Crystal record: TmSmFe4Co13 (R3m)

The starting structure is that of SmNdFe4Co13 (R3m), with Sm replaced by Tm, and Nd replaced by Sm.

Method
VASP relaxed the atoms and the lattice in PBE, with PBE PAW potentials (Fe_pv, Co, Sm_3, Tm_3), a 520 eV cutoff, Gaussian smearing of 0.1 eV and 4×4×4 k-points along the computed cell's own vectors. The spins are collinear and spin–orbit coupling is left out, so no moment has an orbital part. An atom's moment is the part within a sphere round it, so the atoms' moments needn't add up to the cell's. In a test, such moments on V to Ni lay typically 0.2 to 0.4 μB from measured ordered moments.

Computing times, on virtual CPUs of a shared server
Method | k-points | Work | Runs | Total CPU time
PBE (VASP) | 4×4×4 | 1 cell of 19 atoms, relaxed | 2 | 43 min
A total includes any relaxation, mostly from another method's geometry, and further runs for band edges, spin states, other properties or references, whose cells and meshes can differ.

The 4f electrons of Sm are frozen in the core, as in Sm³⁺, so no computed moment includes theirs. By Hund's rules the free ion has 0.71 μB, from spin and orbit together, and a crystal's field can lower that. The 4f electrons of Tm are frozen in the core, as in Tm³⁺, so no computed moment includes theirs. By Hund's rules the free ion has 7 μB, from spin and orbit together, and a crystal's field can lower that. The PBE formation energy is against the pure elements, each relaxed by the same method, and has no fitted corrections. In a test on known compounds, such values lay typically 0.05 eV per atom from measured enthalpies, and over 0.18 in one case of ten. It doesn't show whether the crystal is stable against other compounds.

Structure
The crystal is trigonal (R3m). Its 19-atom cell in POSCAR format:
TmSmFe4Co13
1.0
4.1638 2.4039 4.0689
-4.1638 2.4039 4.0689
0 -4.8079 4.0689
Fe Co Sm Tm
4 13 1 1
Direct
0.0013 0.4956 0.0013
0.4956 0.0013 0.0013
0.0013 0.0013 0.4956
0.9059 0.9059 0.9059
0.289 0.9994 0.7111
0.9994 0.7111 0.289
0.7111 0.289 0.9994
0.9994 0.289 0.7111
0.289 0.7111 0.9994
0.7111 0.9994 0.289
0.6556 0.1536 0.6556
0.1536 0.6556 0.6556
0.6556 0.6556 0.1536
0.347 0.8409 0.347
0.8409 0.347 0.347
0.347 0.347 0.8409
0.0961 0.0961 0.0961
0.3435 0.3435 0.3435
0.6578 0.6578 0.6578

Spin moments in μB, without the 4f electrons of Sm and Tm, in the same order of atoms:
PBE: 2.40 2.40 2.40 2.67 1.53 1.53 1.53 1.53 1.53 1.53 1.54 1.54 1.54 1.51 1.51 1.51 1.58 −0.27 −0.43

Results
Net spin moment of the 19-atom cell, without the 4f electrons of Sm and Tm: PBE gives 28.46 μB
Formation energy: PBE gives −0.094 eV/atom
Volume: PBE gives 12.86 Å³ per atom

In PBE the state given has antiparallel spins that don't cancel, and no gap or one of under 0.1 eV. Its spins started with sizes of 3 μB on Fe and 2.5 μB on Co. The crystal was relaxed from a start with parallel spins. No other order was tried, so the true one is left open. The relaxation kept the symmetry of the atoms and their starting spins. Any distortions of under 0.02 Å were then averaged out.